Relaxed structures from a DFT study of interstitial Pt in C (Fd-3m)

They can include metastable forms and reference structures, such as a clean host or a free molecule. Learned potentials proposed many of the starting structures, and made any amorphous part.

A periodic cell (C128Pt), relaxed in r2SCAN with forces of up to 0.15 eV/Å left:
129
Lattice="7.1195 -7.1195 0 7.1195 0 7.1195 0 -7.1195 7.1195" pbc="T T T"
C 6.668 -5.794 1.312
C 4.88 -4.031 1.339
C 3.096 -2.246 1.348
C 1.315 -0.466 1.335
C 7.566 -8.462 2.202
C 5.78 -6.67 2.185
C 3.991 -4.893 2.2
C 2.207 -3.124 2.231
C 6.707 -7.565 3.047
C 4.873 -5.748 3.048
C 8.462 -5.804 3.097
C 3.101 -4.012 3.109
C 6.671 -4.004 3.09
C 1.324 -2.235 3.112
C 4.894 -2.238 3.111
C 3.112 -0.462 3.109
C 5.816 -8.402 3.881
C 3.927 -6.628 3.91
C 5.787 -4.851 3.944
C 7.554 -10.249 3.996
C 9.337 -8.467 4.001
C 7.575 -6.682 3.984
C 2.199 -4.9 4
C 3.994 -3.116 3.992
C 5.002 -7.272 4.544
C 6.731 -5.712 4.825
C 6.667 -9.361 4.885
C 8.462 -7.58 4.905
C 3.084 -5.787 4.879
C 10.22 -5.814 4.885
C 1.32 -4.016 4.89
C 4.881 -3.99 4.868
C 8.43 -4.036 4.882
C 3.109 -2.237 4.887
C 6.665 -2.239 4.886
C 4.888 -0.461 4.888
C 5.662 -6.352 5.479
C 5.709 -10.368 5.735
C 7.549 -12.032 5.778
C 9.347 -10.26 5.782
C 7.67 -8.508 5.843
C 11.117 -8.468 5.777
C 2.202 -6.707 5.777
C 9.34 -6.69 5.784
C 3.954 -4.854 5.763
C 7.567 -4.897 5.769
C 5.772 -3.122 5.771
C 3.653 -8.766 5.887
Pt 5.353 -8.054 6.204
C 4.579 -9.704 6.55
C 4.845 -5.695 6.6
C 6.647 -11.155 6.665
C 8.504 -9.401 6.679
C 3.002 -7.645 6.703
C 10.234 -7.582 6.671
C 1.324 -5.805 6.663
C 8.46 -5.785 6.673
C 12.001 -5.807 6.663
C 10.174 -4.077 6.679
C 3.096 -4.007 6.658
C 6.665 -4.015 6.658
C 8.417 -2.257 6.671
C 4.888 -2.236 6.665
C 6.665 -0.461 6.664
C 7.013 -7.69 6.971
C 5.772 -4.896 7.536
C 7.553 -13.81 7.553
C 5.767 -12.034 7.555
C 9.339 -12.036 7.55
C 3.933 -10.336 7.625
C 7.564 -10.27 7.562
C 11.117 -10.247 7.553
C 2.16 -8.482 7.595
C 9.364 -8.476 7.574
C 12.894 -8.467 7.553
C 4 -6.694 7.551
C 11.116 -6.69 7.554
C 7.643 -6.62 7.617
C 9.318 -4.923 7.559
C 7.54 -3.134 7.556
C 6.072 -8.352 7.894
C 8.455 -11.155 8.439
C 10.241 -9.359 8.45
C 12.007 -7.574 8.437
C 3.11 -5.802 8.442
C 10.226 -5.799 8.445
C 4.889 -4.016 8.439
C 6.664 -2.237 8.443
C 6.727 -9.424 8.532
C 8.504 -7.567 8.498
C 6.673 -5.776 8.457
C 8.439 -4.015 8.451
C 4.951 -7.538 8.552
C 9.341 -13.814 9.331
C 7.56 -12.032 9.329
C 11.119 -12.034 9.328
C 5.782 -10.261 9.347
C 9.341 -10.254 9.331
C 12.892 -10.243 9.332
C 4.014 -8.466 9.349
C 11.115 -8.461 9.331
C 7.549 -4.893 9.344
C 7.605 -8.483 9.393
C 9.35 -6.685 9.352
C 5.787 -6.648 9.392
C 10.231 -11.147 10.208
C 8.463 -9.362 10.24
C 12.007 -9.339 10.211
C 10.213 -7.573 10.213
C 4.893 -5.789 10.238
C 8.443 -5.793 10.232
C 6.662 -4.013 10.229
C 6.684 -7.574 10.255
C 11.116 -13.811 11.118
C 9.338 -12.035 11.109
C 12.888 -12.043 11.103
C 11.107 -10.261 11.093
C 7.555 -10.249 11.115
C 5.779 -8.467 11.123
C 9.32 -8.476 11.103
C 7.559 -6.688 11.129
C 10.137 -9.42 11.939
C 11.993 -11.199 11.964
C 8.44 -7.586 12.007
C 6.664 -5.802 12.008
C 12.893 -13.812 12.896
C 11.095 -12.06 12.888
C 9.276 -10.3 12.883
C 7.547 -8.474 12.897

A periodic cell (C280Pt, charge +4), relaxed in r2SCAN:
281
Lattice="0 -7.1195 10.6792 -7.1195 -10.6792 0 10.6792 0 -7.1195" pbc="T T T"
C 4.003 -10.241 -6.666
C 9.342 -1.33 -6.666
C 3.12 -9.351 -5.78
C 4.89 -7.568 -5.773
C 6.669 -5.782 -5.78
C 8.449 -4.002 -5.783
C 8.454 -0.448 -5.782
C 2.228 -10.243 -4.896
C 4.004 -8.459 -4.888
C 5.78 -6.674 -4.89
C 7.559 -4.893 -4.893
C 5.783 -3.113 -4.892
C 9.335 -3.116 -4.894
C 7.561 -1.338 -4.894
C 3.107 -11.129 -4.006
C 1.351 -9.358 -4.003
C 4.895 -9.348 -4
C 3.12 -7.566 -4.001
C 6.675 -7.56 -4.006
C 4.896 -5.783 -4.002
C 6.672 -4.004 -4.004
C 4.899 -2.222 -4.003
C 8.448 -2.227 -4.005
C 6.675 -0.448 -4.005
C 2.213 -12.018 -3.116
C 0.445 -10.238 -3.118
C 3.986 -10.232 -3.119
C 2.227 -8.454 -3.116
C 5.783 -8.455 -3.115
C 0.477 -6.663 -3.121
C 4.008 -6.673 -3.114
C 7.561 -6.672 -3.118
C 2.243 -4.885 -3.111
C 5.783 -4.893 -3.114
C 4.012 -3.11 -3.112
C 7.559 -3.117 -3.115
C 5.786 -1.336 -3.114
C 3.096 -12.912 -2.227
C -2.22 -11.125 -2.223
C 1.331 -11.125 -2.226
C 4.854 -11.122 -2.23
C -0.442 -9.345 -2.226
C 3.108 -9.341 -2.226
C 1.344 -7.559 -2.225
C 4.894 -7.563 -2.224
C -0.389 -5.761 -2.189
C 3.124 -5.78 -2.222
C 6.672 -5.785 -2.226
C 1.369 -3.986 -2.212
C 4.899 -4.003 -2.223
C 8.446 -4.009 -2.227
C 3.129 -2.218 -2.22
C 6.675 -2.226 -2.225
C 2.209 -13.802 -1.337
C 0.442 -12.015 -1.338
C 3.972 -12.02 -1.334
C -1.335 -10.236 -1.335
C 2.216 -10.23 -1.34
C 5.719 -10.207 -1.339
C -3.154 -8.497 -1.29
C 0.444 -8.445 -1.342
C 3.99 -8.443 -1.337
C 7.566 -8.45 -1.341
C -1.339 -6.66 -1.315
C 2.231 -6.666 -1.333
C 5.783 -6.675 -1.337
C 0.491 -4.867 -1.294
C 4.011 -4.892 -1.333
C 7.559 -4.899 -1.338
C 2.245 -3.104 -1.322
C 5.786 -3.115 -1.335
C 4.011 -1.334 -1.33
C 1.334 -9.337 -0.452
C 3.09 -14.701 -0.443
C 1.33 -12.907 -0.449
C 4.828 -12.93 -0.424
C -4.002 -11.13 -0.438
C -0.441 -11.122 -0.449
C 3.1 -11.122 -0.447
C -2.219 -9.352 -0.436
C 4.864 -9.324 -0.442
C -4.024 -7.575 -0.418
C -0.441 -7.556 -0.446
C 3.112 -7.556 -0.445
C 6.672 -7.566 -0.448
C -2.229 -5.778 -0.435
C 1.354 -5.779 -0.431
C 4.897 -5.784 -0.446
C 8.446 -5.792 -0.447
C -0.436 -3.991 -0.427
C 3.127 -4.001 -0.439
C 6.674 -4.008 -0.448
C 1.342 -2.222 -0.438
C 4.901 -2.225 -0.444
C 0.443 -13.799 0.438
C -1.33 -12.014 0.439
C 2.221 -12.016 0.436
C 0.45 -10.227 0.432
C 3.981 -10.229 0.449
C 5.776 -8.452 0.44
C -1.334 -8.445 0.44
C 2.22 -8.446 0.44
C 0.449 -6.665 0.447
C 4.006 -6.672 0.443
C 7.56 -6.681 0.441
C 5.786 -4.897 0.441
C 9.33 -4.907 0.444
C 4.012 -3.113 0.448
C 3.964 -13.815 0.458
C 5.67 -12.03 0.521
C -3.119 -10.24 0.452
C -4.909 -8.467 0.465
C -3.122 -6.672 0.451
C -1.335 -4.887 0.452
C 2.236 -4.888 0.454
C 0.45 -3.107 0.457
C 2.228 -1.337 0.454
C 1.333 -14.691 1.33
C -4 -12.905 1.337
C -0.436 -12.903 1.323
C 3.099 -12.91 1.34
C -5.783 -11.129 1.339
C -2.214 -11.12 1.328
C 1.35 -11.117 1.314
C -4.004 -9.346 1.34
C -0.433 -9.331 1.317
C 3.108 -9.336 1.332
C 6.665 -9.342 1.335
C -2.223 -7.55 1.325
C 1.338 -7.556 1.331
C 4.893 -7.565 1.331
C 8.45 -7.567 1.336
C -0.443 -5.777 1.334
C 3.119 -5.783 1.335
C 6.674 -5.792 1.328
C 10.222 -5.795 1.339
C 1.338 -4.003 1.338
C 4.899 -4.006 1.332
C -0.452 -2.224 1.336
C 4.838 -11.123 1.378
C 3.984 -15.592 2.239
C -1.327 -13.799 2.214
C 2.228 -13.804 2.217
C -6.69 -12.016 2.219
C -3.109 -12.011 2.22
C 0.481 -12.012 2.187
C -4.896 -10.237 2.231
C -1.317 -10.217 2.195
C 2.229 -10.227 2.218
C 5.772 -10.237 2.232
C 4.004 -8.453 2.221
C 7.56 -8.455 2.225
C -3.114 -8.432 2.206
C 0.451 -8.443 2.216
C -1.334 -6.664 2.219
C 2.228 -6.671 2.223
C 5.785 -6.684 2.214
C 9.339 -6.682 2.228
C 0.444 -4.891 2.226
C 4.007 -4.897 2.221
C 7.568 -4.907 2.211
C 2.221 -3.114 2.224
C 3.971 -12.017 2.25
C -0.376 -11.102 3.048
C 1.336 -16.471 3.113
C -0.43 -14.695 3.093
C 3.111 -14.692 3.12
C -5.814 -12.912 3.096
C -2.212 -12.891 3.101
C 1.363 -12.902 3.09
C 4.863 -12.904 3.146
C -3.992 -11.129 3.116
C 3.107 -11.118 3.123
C 6.665 -11.121 3.124
C -2.209 -9.296 3.068
C 1.354 -9.328 3.102
C 4.893 -9.341 3.117
C 8.45 -9.329 3.13
C 3.12 -7.56 3.11
C 6.672 -7.569 3.111
C -0.435 -7.546 3.101
C -2.229 -5.782 3.111
C 1.336 -5.783 3.11
C 4.896 -5.799 3.097
C -0.457 -4.009 3.111
C 3.112 -4.007 3.111
C -1.215 -12.015 3.894
C -3.089 -10.171 3.942
C -1.319 -15.613 3.963
C 2.234 -15.588 4.002
C -3.122 -13.792 4.003
C 0.504 -13.815 3.956
C 3.99 -13.803 4.024
C -4.958 -12.015 3.977
C 2.233 -12.011 4.004
C 5.775 -12.015 4.016
C 0.483 -10.212 3.986
C 4.005 -10.23 4.007
C 7.56 -10.231 4.011
C 5.783 -8.456 4.004
C -1.319 -8.423 3.987
C 2.237 -8.444 3.999
C 0.448 -6.667 4
C 4.008 -6.677 4
C 7.568 -6.688 3.997
C -1.346 -4.899 4.002
C 2.216 -4.901 4.006
C 0.418 -3.126 4.001
C -1.971 -10.9 4.677
C -0.358 -12.906 4.826
C -0.436 -16.482 4.884
C -2.214 -14.721 4.852
C 1.363 -14.696 4.884
C -4.19 -13.008 4.867
C 3.116 -12.902 4.902
C 1.36 -11.11 4.888
C 4.894 -11.12 4.9
C -3.995 -9.343 4.897
C -0.376 -9.275 4.873
C 3.126 -9.335 4.893
C 6.671 -9.344 4.897
C -2.224 -7.559 4.887
C 4.898 -7.565 4.892
C 1.355 -7.546 4.888
C -0.462 -5.797 4.89
C 3.115 -5.788 4.891
C 1.278 -4.051 4.893
C -2.511 -11.729 5.497
C -1.128 -13.965 5.57
C -3.117 -15.595 5.792
C 0.487 -15.614 5.762
C -5.009 -13.873 5.798
C 2.237 -13.797 5.785
C -3.689 -12.077 5.843
C 0.488 -12.004 5.779
C 4.008 -12.011 5.789
C 2.244 -10.221 5.784
C -1.214 -10.119 5.785
C 4.011 -8.451 5.785
C 0.483 -8.418 5.783
C -1.344 -6.68 5.782
C 2.229 -6.673 5.786
C 5.787 -6.682 5.781
C 0.406 -4.924 5.786
C -2.225 -16.475 6.674
C -4.085 -14.753 6.69
C -0.39 -14.718 6.657
C 1.36 -12.897 6.673
C -0.358 -11.051 6.678
C 3.127 -11.116 6.677
C -2.217 -9.332 6.66
C 1.372 -9.314 6.673
C -0.445 -7.562 6.673
C 3.125 -7.56 6.675
C 1.305 -5.812 6.674
Pt -2.188 -13.011 6.783
C -4.191 -11.099 6.772
C -3.115 -17.361 7.571
C -4.961 -15.638 7.594
C -1.338 -15.593 7.556
C -3.125 -10.235 7.561
C 0.508 -10.182 7.586
C -1.334 -8.449 7.57
C 2.243 -8.442 7.573
C 0.429 -6.689 7.574
C -1.128 -11.795 7.737
C -3.4 -14.019 7.79
C -4.021 -16.49 8.468
C -5.822 -14.706 8.474
C -2.237 -14.711 8.484
C -4.089 -12.92 8.524
C -2.218 -11.081 8.491
C -0.432 -9.324 8.465
C 1.336 -7.567 8.461
C -4.904 -17.371 9.361
C -4.963 -13.823 9.41
C -3.123 -12.02 9.367
C -1.322 -10.193 9.384
C 0.451 -8.447 9.358
C -5.789 -16.472 10.244
C -0.445 -7.564 10.241

A periodic cell (C280Pt, charge +4), relaxed in r2SCAN with forces of up to 0.12 eV/Å left:
281
Lattice="0 -7.1195 10.6792 -7.1195 -10.6792 0 10.6792 0 -7.1195" pbc="T T T"
C 4.003 -10.238 -6.673
C 9.352 -1.337 -6.691
C 3.12 -9.342 -5.785
C 4.9 -7.566 -5.783
C 6.674 -5.784 -5.784
C 8.451 -4.003 -5.785
C 8.477 -0.439 -5.815
C 5.786 -3.144 -4.958
C 7.592 -1.336 -4.958
C 2.229 -10.235 -4.9
C 4.009 -8.455 -4.894
C 5.787 -6.676 -4.893
C 7.563 -4.893 -4.894
C 9.337 -3.115 -4.894
C 4.796 -2.251 -4.192
C 6.703 -0.347 -4.19
C 3.112 -11.123 -3.999
C 1.341 -9.34 -4.012
C 4.895 -9.343 -4
C 3.121 -7.563 -4.007
C 6.675 -7.564 -3.999
C 4.898 -5.788 -4.004
C 6.67 -4.005 -3.993
C 8.453 -2.22 -3.993
C 5.714 -1.265 -3.688
C 2.227 -12.016 -3.108
C 0.445 -10.236 -3.123
C 4.003 -10.232 -3.111
C 2.23 -8.451 -3.116
C 5.784 -8.455 -3.112
C 0.448 -6.668 -3.118
C 4.008 -6.676 -3.114
C 7.565 -6.678 -3.111
C 2.225 -4.898 -3.117
C 5.789 -4.903 -3.109
C 7.62 -3.17 -3.088
C 4.009 -3.117 -3.123
C 6.048 -1.609 -2.501
C 3.119 -12.906 -2.217
C 1.347 -11.136 -2.213
C 4.894 -11.121 -2.222
Pt -2.359 -11.015 -2.188
C -0.404 -9.308 -2.219
C 3.119 -9.341 -2.223
C 4.897 -7.565 -2.223
C 1.351 -7.549 -2.229
C -0.447 -5.784 -2.229
C 3.119 -5.785 -2.226
C 6.68 -5.794 -2.217
C 1.32 -4.021 -2.229
C 4.91 -4.018 -2.214
C 8.497 -4.047 -2.208
C 3.08 -2.269 -2.215
C 6.889 -2.431 -1.973
C 2.248 -13.805 -1.318
C 4.005 -12.009 -1.332
C 2.233 -10.228 -1.328
C 5.784 -10.232 -1.335
C 4.007 -8.453 -1.334
C 7.564 -8.457 -1.334
C -3.103 -8.435 -1.342
C 0.482 -8.417 -1.323
C -1.334 -6.666 -1.336
C 2.232 -6.667 -1.334
C 5.787 -6.68 -1.331
C 0.435 -4.901 -1.335
C 4.002 -4.904 -1.329
C 7.579 -4.923 -1.318
C 2.186 -3.156 -1.32
C 0.553 -12.013 -1.214
C 5.784 -3.224 -1.214
C -1.128 -10.069 -1.132
C 3.835 -1.556 -1.115
C 3.125 -14.689 -0.437
C 1.401 -12.921 -0.375
C 4.894 -12.897 -0.445
C -4.041 -11.147 -0.384
C -0.377 -11.12 -0.357
C 3.126 -11.123 -0.436
C -2.204 -9.308 -0.389
C 1.355 -9.334 -0.432
C 4.898 -9.343 -0.445
C -4.002 -7.562 -0.443
C 3.12 -7.562 -0.445
C 6.679 -7.569 -0.444
C -0.438 -7.547 -0.438
C -2.226 -5.782 -0.447
C 1.333 -5.784 -0.446
C 4.899 -5.794 -0.438
C 8.466 -5.8 -0.436
C 6.697 -4.069 -0.377
C -0.452 -4.008 -0.447
C 3.106 -4.025 -0.431
C 4.892 -2.297 -0.353
C 1.316 -2.236 -0.436
C 4.007 -13.79 0.445
C 5.785 -12.011 0.441
C 4.01 -10.232 0.446
C -4.889 -8.458 0.445
C 5.786 -8.456 0.442
C 2.234 -8.446 0.45
C -3.113 -6.67 0.446
C 0.445 -6.664 0.448
C 4.004 -6.677 0.445
C 7.569 -6.685 0.449
C -1.341 -4.894 0.444
C 0.43 -3.123 0.45
C 0.465 -13.81 0.484
C -1.326 -12.02 0.491
C 2.261 -12.014 0.482
C -3.109 -10.24 0.479
C 0.491 -10.214 0.504
C -1.316 -8.414 0.489
C 2.215 -4.904 0.45
C 5.787 -4.931 0.481
C 9.35 -4.901 0.451
C 3.983 -3.165 0.508
C 2.181 -1.358 0.493
C 4.901 -11.125 1.332
C -4.005 -9.343 1.347
C 3.121 -9.343 1.334
C 6.678 -9.347 1.328
C 1.332 -7.56 1.332
C 4.897 -7.567 1.33
C 8.461 -7.57 1.332
C -0.45 -5.779 1.335
C 3.111 -5.788 1.333
C 6.684 -5.803 1.35
C 10.24 -5.788 1.334
C 1.327 -4.006 1.337
C -0.451 -2.224 1.337
C 1.351 -14.694 1.354
C -4.018 -12.916 1.365
C -0.431 -12.911 1.36
C 3.137 -12.909 1.355
C -5.801 -11.124 1.355
C -2.221 -11.127 1.361
C 1.364 -11.127 1.367
C -0.435 -9.333 1.362
C -2.227 -7.549 1.351
C 4.899 -4.029 1.364
C 4.006 -15.576 2.224
C -1.332 -13.794 2.234
C 2.236 -13.798 2.237
C -6.688 -12.016 2.236
C -3.121 -12.014 2.239
C 0.456 -12.014 2.243
C 4.017 -12.018 2.228
C -4.899 -10.234 2.234
C -1.331 -10.231 2.241
C 2.235 -10.232 2.233
C 5.787 -10.237 2.215
C -3.115 -8.451 2.234
C 4.003 -8.454 2.214
C 7.568 -8.459 2.215
C 0.444 -8.445 2.231
C -1.34 -6.664 2.231
C 2.215 -6.671 2.214
C 5.785 -6.681 2.221
C 9.349 -6.678 2.219
C 0.435 -4.891 2.221
C 3.995 -4.901 2.228
C 7.572 -4.899 2.229
C 2.208 -3.118 2.236
C 1.346 -16.464 3.109
C -0.436 -14.674 3.107
C 3.124 -14.686 3.121
C -5.792 -12.902 3.122
C -2.223 -12.897 3.117
C 1.346 -12.906 3.124
C 4.903 -12.911 3.112
C -4.008 -11.121 3.123
C -0.44 -11.124 3.124
C 3.122 -11.131 3.112
C 6.677 -11.129 3.103
C -2.225 -9.342 3.122
C 1.327 -9.344 3.106
C 4.894 -9.347 3.096
C 8.459 -9.347 3.103
C -0.453 -7.56 3.114
C 3.102 -7.561 3.091
C 6.68 -7.566 3.1
C -2.226 -5.784 3.12
C 1.325 -5.781 3.103
C 4.893 -5.779 3.098
C -0.447 -4.004 3.117
C 3.108 -4.001 3.111
C 2.23 -15.575 4.005
C -1.336 -15.547 3.971
C -3.125 -13.776 3.991
C 0.45 -13.791 4.006
C 4.012 -13.798 4.006
C -4.902 -12.008 4.006
C -1.334 -12.011 4.007
C 2.231 -12.015 4.008
C 5.789 -12.026 3.99
C -3.117 -10.232 4.009
C 0.444 -10.233 4.006
C 4 -10.239 3.981
C 7.568 -10.241 3.984
C -1.338 -8.453 4.007
C 2.199 -8.452 3.971
C 5.782 -8.453 3.972
C 0.428 -6.67 3.989
C 3.987 -6.661 3.963
C 7.572 -6.668 3.98
C -1.323 -4.91 4.007
C 2.207 -4.882 3.984
C 0.437 -3.111 4.006
C -0.439 -16.42 4.836
C 3.073 -9.347 4.836
C 4.873 -7.543 4.826
C -2.222 -14.651 4.861
C 1.343 -14.68 4.893
C -4.008 -12.893 4.889
C -0.44 -12.899 4.892
C 3.121 -12.908 4.894
C -2.225 -11.122 4.895
C 1.335 -11.126 4.892
C 4.893 -11.146 4.865
C 6.68 -9.351 4.854
C -4.004 -9.344 4.897
C -0.448 -9.346 4.893
C -2.224 -7.567 4.897
C 1.307 -7.566 4.861
C -0.443 -5.792 4.891
C 3.096 -5.767 4.853
C 1.329 -3.999 4.889
C -3.142 -15.509 5.714
C 3.928 -8.443 5.668
C 2.161 -6.649 5.714
C 5.774 -6.597 5.668
C 0.445 -15.564 5.773
C -4.908 -13.775 5.772
C -1.336 -13.782 5.774
C 2.229 -13.794 5.783
C -3.117 -12.008 5.781
C 0.446 -12.013 5.782
C 4.009 -12.021 5.779
C -1.336 -10.235 5.783
C 2.219 -10.234 5.773
C 0.437 -8.455 5.776
C -1.333 -6.682 5.785
C 0.432 -4.888 5.774
C -2.234 -16.39 6.582
C 3.05 -7.548 6.582
C -4.014 -14.656 6.653
C -0.44 -14.673 6.665
C -2.224 -12.898 6.668
C 1.338 -12.903 6.67
C -4.004 -11.122 6.672
C -0.445 -11.125 6.67
C 3.115 -11.129 6.667
C -2.223 -9.346 6.672
C 1.33 -9.348 6.666
C -0.445 -7.569 6.67
C 1.314 -5.775 6.653
C -3.329 -17.126 7.263
C -4.936 -15.531 7.523
C -1.341 -15.548 7.554
C -3.118 -13.782 7.555
C -1.336 -12.012 7.559
C -3.114 -10.235 7.56
C 0.44 -10.238 7.561
C -1.334 -8.459 7.561
C 2.205 -8.448 7.557
C 0.438 -6.674 7.557
C -4.025 -16.437 8.436
C -2.223 -14.671 8.448
C -4.003 -12.902 8.449
C -2.224 -11.125 8.449
C -0.445 -9.348 8.449
C 1.327 -7.567 8.448
C -5.787 -14.677 8.456
C -4.913 -17.368 9.339
C -4.89 -13.794 9.339
C -3.114 -12.015 9.336
C -1.336 -10.237 9.337
C 0.439 -8.46 9.341
C -5.782 -16.465 10.236
C -0.439 -7.566 10.228
